Relaxed structures: K2B2Se7

One point defect at a time was put into K2B2Se7: Se-on-B antisite; K vacancy; Se interstitial. The perfect cell has 44 atoms. Its lattice was held, and the atoms relaxed.

K2B2Se7 (P-1), relaxed in r2SCAN:
{"group": "P-1", "cell": {"a": 7.126, "b": 8.625, "c": 11.248, "alpha": 75.61, "beta": 71.54, "gamma": 65.63}, "sites": [["B", "2i", 0.1579, 0.8841, 0.3487], ["B", "2i", 0.3906, 0.616, 0.1513], ["K", "2i", 0.1194, 0.1818, 0.023], ["K", "2i", 0.3242, 0.3183, 0.477], ["Se", "2i", 0.0714, 0.1051, 0.7303], ["Se", "2i", 0.0934, 0.6049, 0.2302], ["Se", "2i", 0.1535, 0.1266, 0.3322], ["Se", "2i", 0.1713, 0.7383, 0.5216], ["Se", "2i", 0.3877, 0.6265, 0.8322], ["Se", "2i", 0.4312, 0.7617, 0.9783], ["Se", "2i", 0.4604, 0.7501, 0.25]]}

A neutral Se-on-B antisite in K2B2Se7 (P-1), 44-atom cell, spin-polarized, relaxed in r2SCAN:
44
Lattice="7.8556 -3.5609 -0.0653 1.5451 3.5641 10.5579 -7.8595 -10.6912 0.0645" pbc="T T T"
K 1.461 -8.673 0.21
Se -5.912 -8.526 0.244
K 1.477 -1.552 0.224
Se 1.476 -5.026 0.905
B 5.06 -5.459 1.444
B -2.792 -9.101 1.655
Se -4.68 -9.852 1.809
Se 3.223 -6.343 1.78
Se 5.106 -3.608 2.301
Se -2.751 -7.232 2.506
Se -1.592 -3.268 2.51
Se -1.631 -10.45 2.712
Se 7.444 -3.639 2.731
Se -0.421 -7.282 2.936
Se 1.466 -9.931 3.513
Se 1.53 -2.705 3.461
B -0.383 -1.972 3.589
B -0.408 -9.154 3.759
Se 2.813 -8.637 5.017
K 3.136 -5.236 4.998
Se 2.715 -1.339 5.033
K -4.576 -8.667 5.073
Se -1.319 -2.23 5.387
K 6.068 -2.082 5.431
Se -1.243 -9.315 5.619
K -1.688 -5.59 5.572
B 1.836 -1.602 6.841
B 1.974 -8.799 6.876
Se -0.103 -0.976 7.03
Se 0.117 -7.972 7.057
Se -5.801 -7.103 7.811
Se 1.977 -3.41 7.754
Se 3.19 -7.441 7.853
Se 4.272 -3.75 7.909
Se 2.77 -0.024 7.862
Se -3.44 -7.057 8.166
Se 6.887 -0.748 8.372
Se -1.583 -4.398 8.823
B -3.458 -5.183 8.984
Se 4.414 -0.903 9.29
Se 7.542 -2.172 10.165
K 0.156 -9.042 10.302
Se -0.334 -5.711 10.388
K -0.088 -1.978 10.353

A neutral Se-on-B antisite in K2B2Se7 (P-1), 44-atom cell, spin-polarized, relaxed in PBEsol:
44
Lattice="7.6981 -3.535 -0.017 1.5766 3.5347 10.4489 -7.6977 -10.604 0.0171" pbc="T T T"
K 1.462 -8.599 0.227
Se -5.82 -8.44 0.187
K 1.484 -1.5 0.202
Se 1.394 -4.887 0.963
B 4.949 -5.374 1.458
B -2.738 -9.018 1.639
Se -4.624 -9.753 1.805
Se 3.125 -6.242 1.833
Se 5.022 -3.546 2.335
Se -1.54 -3.233 2.422
Se -2.688 -7.158 2.481
Se -1.576 -10.377 2.671
Se 7.376 -3.599 2.71
Se -0.349 -7.225 2.887
Se 1.604 -2.694 3.363
Se 1.52 -9.849 3.455
B -0.306 -1.958 3.492
B -0.35 -9.089 3.708
K -4.483 -8.598 5.014
Se 2.821 -8.557 5.014
K 3.084 -5.179 5.009
Se 2.72 -1.318 5.006
Se -1.28 -2.243 5.257
K 5.992 -2.103 5.391
Se -1.215 -9.272 5.544
K -1.586 -5.555 5.485
B 1.947 -8.754 6.842
B 1.819 -1.616 6.788
Se 0.104 -7.917 7.016
Se -0.118 -1.004 6.965
Se -5.677 -7.079 7.724
Se 1.963 -3.411 7.707
Se 3.169 -7.388 7.794
Se 2.718 -0.03 7.807
Se 4.273 -3.732 7.866
Se -3.288 -7.022 8.028
Se 6.805 -0.73 8.252
Se -1.441 -4.383 8.681
B -3.311 -5.162 8.847
Se 4.381 -0.917 9.227
Se 7.459 -2.14 10.082
K 0.177 -8.992 10.184
K -0.049 -1.962 10.224
Se -0.233 -5.696 10.288

A neutral K vacancy in K2B2Se7 (P-1), 44-atom cell, relaxed in r2SCAN:
43
Lattice="7.8556 -3.5609 -0.0653 1.5451 3.5641 10.5579 -7.8595 -10.6912 0.0645" pbc="T T T"
Se 1.947 -4.94 0.213
K 1.428 -1.552 0.205
K 1.457 -8.724 0.29
Se -5.965 -8.575 0.306
B -2.769 -9.08 1.612
B 5.084 -5.518 1.557
Se -4.635 -9.891 1.801
Se 3.197 -6.256 1.775
Se 5.155 -3.632 2.353
Se -2.762 -7.208 2.458
Se -1.553 -10.406 2.616
Se -1.558 -3.284 2.633
Se -0.432 -7.198 2.897
Se 7.451 -3.64 2.871
Se 1.528 -9.807 3.507
Se 1.532 -2.727 3.468
B -0.38 -9.094 3.697
B -0.354 -1.975 3.686
Se 2.765 -8.456 5.044
Se 2.849 -1.507 5.047
K -4.727 -8.804 5.071
K 3.403 -4.999 5.068
Se -1.253 -9.342 5.527
K -1.739 -5.566 5.545
Se -1.188 -2.185 5.539
B 1.887 -8.702 6.872
B 1.91 -1.621 6.866
Se 0.055 -0.798 7.006
Se -0.017 -7.981 7.053
Se -5.914 -7.037 7.724
Se 1.912 -3.489 7.727
Se 3.063 -7.384 7.947
Se 3.121 -0.305 7.903
Se -3.584 -7.019 8.161
Se 4.242 -3.528 8.16
Se 6.219 -0.913 8.655
Se -1.693 -4.354 8.808
B 4.332 -1.632 8.92
B -3.562 -5.151 9.012
K 0.037 -9.083 10.284
Se -0.368 -5.662 10.321
Se 7.48 -2.141 10.254
K 0.106 -1.977 10.328

A neutral K vacancy in K2B2Se7 (P-1), 44-atom cell, relaxed in PBEsol:
43
Lattice="7.6981 -3.535 -0.017 1.5766 3.5347 10.4489 -7.6977 -10.604 0.0171" pbc="T T T"
Se -5.866 -8.481 0.24
Se 1.875 -4.891 0.199
K 1.428 -1.536 0.206
K 1.468 -8.632 0.27
B -2.725 -9.003 1.599
B 4.971 -5.451 1.591
Se -4.587 -9.801 1.787
Se 3.092 -6.191 1.812
Se -2.718 -7.139 2.432
Se 5.035 -3.584 2.404
Se -1.514 -10.334 2.595
Se -1.505 -3.253 2.587
Se -0.375 -7.132 2.834
Se 7.353 -3.589 2.866
Se 1.573 -9.719 3.438
Se 1.578 -2.691 3.406
B -0.327 -9.012 3.639
B -0.301 -1.941 3.626
K -4.658 -8.73 4.992
Se 2.778 -8.377 5.02
K 3.321 -4.959 5.044
Se 2.863 -1.485 5.034
Se -1.222 -9.283 5.443
Se -1.166 -2.181 5.449
K -1.626 -5.532 5.458
B 1.881 -8.651 6.823
B 1.885 -1.619 6.82
Se -0.017 -7.936 7.018
Se 0.041 -0.789 6.954
Se -5.767 -6.999 7.625
Se 1.884 -3.475 7.68
Se 3.1 -0.298 7.837
Se 3.072 -7.328 7.866
Se -3.425 -6.986 8.027
Se 4.234 -3.51 8.053
Se 6.198 -0.911 8.557
Se -1.53 -4.349 8.662
B 4.32 -1.631 8.824
B -3.399 -5.127 8.868
K 0.078 -9.046 10.2
Se -0.258 -5.656 10.232
Se 7.421 -2.129 10.206
K 0.126 -1.954 10.216

A neutral Se interstitial in K2B2Se7 (P-1), 44-atom cell, relaxed in r2SCAN:
45
Lattice="7.8556 -3.5609 -0.0653 1.5451 3.5641 10.5579 -7.8595 -10.6912 0.0645" pbc="T T T"
Se 1.807 -4.96 0.145
K 1.443 -8.688 0.201
K 1.359 -1.592 0.223
Se -5.849 -8.468 0.277
B 4.975 -5.59 1.485
B -2.69 -9.071 1.642
Se 4.236 -1.918 1.565
Se 3.073 -6.263 1.705
Se -4.598 -9.824 1.812
Se -2.696 -7.184 2.444
Se 5.004 -3.84 2.603
Se -1.711 -3.326 2.631
Se -1.433 -10.337 2.695
Se -0.348 -7.1 2.829
Se 7.417 -3.696 2.866
Se 1.607 -9.77 3.47
Se 1.312 -2.882 3.559
B -0.256 -8.968 3.674
B -0.506 -2.02 3.731
Se 2.945 -8.525 5.006
Se 2.659 -1.512 4.985
K -4.554 -8.715 5.056
K 3.019 -5.213 5.138
K 6.085 -1.887 5.443
Se -1.126 -9.163 5.511
K -1.628 -5.539 5.55
Se -1.418 -2.149 5.56
B 2.043 -8.689 6.83
B 1.811 -1.632 6.834
Se 0.193 -7.848 7.012
Se -0.066 -0.837 7.031
Se -5.821 -7.02 7.708
Se 1.862 -3.483 7.732
Se 3.026 -0.278 7.832
Se 3.245 -7.387 7.89
Se 4.214 -3.469 8.061
Se -3.5 -7.047 8.195
Se 6.113 -0.798 8.684
Se -1.544 -4.425 8.805
B 4.243 -1.589 8.878
B -3.436 -5.161 9.006
K 0.283 -9.081 10.107
Se 7.415 -2.077 10.237
K 0.029 -1.948 10.308
Se -0.281 -5.728 10.366

A neutral Se interstitial in K2B2Se7 (P-1), 44-atom cell, relaxed in PBEsol:
45
Lattice="7.6981 -3.535 -0.017 1.5766 3.5347 10.4489 -7.6977 -10.604 0.0171" pbc="T T T"
Se 1.708 -4.862 0.132
K 1.497 -8.64 0.202
Se -5.727 -8.448 0.23
K 1.293 -1.559 0.175
B 4.823 -5.514 1.512
B -2.575 -9.011 1.622
Se 4.08 -1.706 1.613
Se 2.92 -6.164 1.743
Se -4.467 -9.788 1.823
Se -2.613 -7.138 2.426
Se -1.293 -10.276 2.631
Se 4.875 -3.761 2.594
Se -1.72 -3.298 2.593
Se -0.253 -7.026 2.77
Se 7.278 -3.664 2.857
Se 1.731 -9.663 3.405
Se 1.289 -2.87 3.499
B -0.134 -8.888 3.602
B -0.516 -2.001 3.68
Se 2.619 -1.494 4.947
K -4.416 -8.641 4.999
Se 3.001 -8.418 5.011
K 2.944 -5.147 5.101
Se -1.045 -9.139 5.4
K 5.989 -1.897 5.406
K -1.473 -5.491 5.465
Se -1.448 -2.143 5.485
B 2.051 -8.637 6.794
B 1.76 -1.636 6.778
Se 0.201 -7.82 6.974
Se -0.11 -0.845 6.987
Se -5.655 -6.99 7.598
Se 1.821 -3.47 7.687
Se 2.976 -0.268 7.747
Se 3.249 -7.342 7.854
Se -3.32 -7.024 8.04
Se 4.182 -3.442 7.983
Se 6.066 -0.787 8.594
Se -1.381 -4.412 8.669
B 4.2 -1.568 8.786
B -3.259 -5.158 8.872
K 0.3 -9.045 10.037
Se 7.309 -2.102 10.173
K 0.048 -1.942 10.208
Se -0.134 -5.713 10.255
